Relaxed structures: CoAl3

One point defect at a time was put into CoAl3: Co vacancy; Al-on-Co antisite. The perfect cell has 32 atoms. Its lattice was held, and the atoms relaxed.

A neutral Co vacancy in CoAl3 (P63/mmc), 32-atom cell, relaxed in r2SCAN:
{"group": "P-6m2", "cell": {"a": 8.231, "c": 7.5}, "sites": [["Al", "1a", 0, 0, 0], ["Al", "1b", 0, 0, 0.5], ["Al", "2h", "1/3", "2/3", 0.1691], ["Al", "2i", "2/3", "1/3", 0.3154], ["Al", "3j", 0.5085, 0.0169, 0], ["Al", "3k", 0.5016, 0.0033, 0.5], ["Al", "6n", 0.1681, 0.3361, 0.3292], ["Al", "6n", 0.324, 0.162, 0.1767], ["Co", "1d", "1/3", "2/3", 0.5], ["Co", "3j", 0.1663, 0.3327, 0], ["Co", "3k", 0.3305, 0.1652, 0.5]]}

A neutral Co vacancy in CoAl3 (P63/mmc), 32-atom cell, relaxed in PBEsol:
{"group": "P-6m2", "cell": {"a": 8.237, "c": 7.488}, "sites": [["Al", "1c", "1/3", "2/3", 0], ["Al", "1d", "1/3", "2/3", 0.5], ["Al", "2g", 0, 0, 0.1858], ["Al", "2i", "2/3", "1/3", 0.3306], ["Al", "3j", 0.3299, 0.165, 0], ["Al", "3k", 0.3163, 0.1582, 0.5], ["Al", "6n", 0.1717, 0.3433, 0.3229], ["Al", "6n", 0.5016, 0.0033, 0.1712], ["Co", "1e", "2/3", "1/3", 0], ["Co", "3j", 0.168, 0.336, 0], ["Co", "3k", 0.0006, 0.5003, 0.5]]}

A neutral Al-on-Co antisite in CoAl3 (P63/mmc), 32-atom cell, relaxed in r2SCAN:
{"group": "P-6m2", "cell": {"a": 8.231, "c": 7.5}, "sites": [["Al", "1a", 0, 0, 0], ["Al", "1c", "1/3", "2/3", 0], ["Al", "1d", "1/3", "2/3", 0.5], ["Al", "2g", 0, 0, 0.335], ["Al", "2i", "2/3", "1/3", 0.1769], ["Al", "3j", 0.3469, 0.1735, 0], ["Al", "3k", 0.3336, 0.1668, 0.5], ["Al", "6n", 0.0008, 0.5004, 0.3285], ["Al", "6n", 0.1692, 0.3384, 0.1759], ["Co", "1f", "2/3", "1/3", 0.5], ["Co", "3j", 0.0026, 0.5013, 0], ["Co", "3k", 0.1664, 0.3327, 0.5]]}

A neutral Al-on-Co antisite in CoAl3 (P63/mmc), 32-atom cell, relaxed in PBEsol:
{"group": "P-6m2", "cell": {"a": 8.237, "c": 7.488}, "sites": [["Al", "1b", 0, 0, 0.5], ["Al", "1c", "1/3", "2/3", 0], ["Al", "1d", "1/3", "2/3", 0.5], ["Al", "2g", 0, 0, 0.1653], ["Al", "2i", "2/3", "1/3", 0.3225], ["Al", "3j", 0.3339, 0.167, 0], ["Al", "3k", 0.3475, 0.1738, 0.5], ["Al", "6n", 0.0005, 0.5003, 0.1721], ["Al", "6n", 0.1697, 0.3394, 0.3237], ["Co", "1e", "2/3", "1/3", 0], ["Co", "3j", 0.1661, 0.3322, 0], ["Co", "3k", 0.0029, 0.5014, 0.5]]}
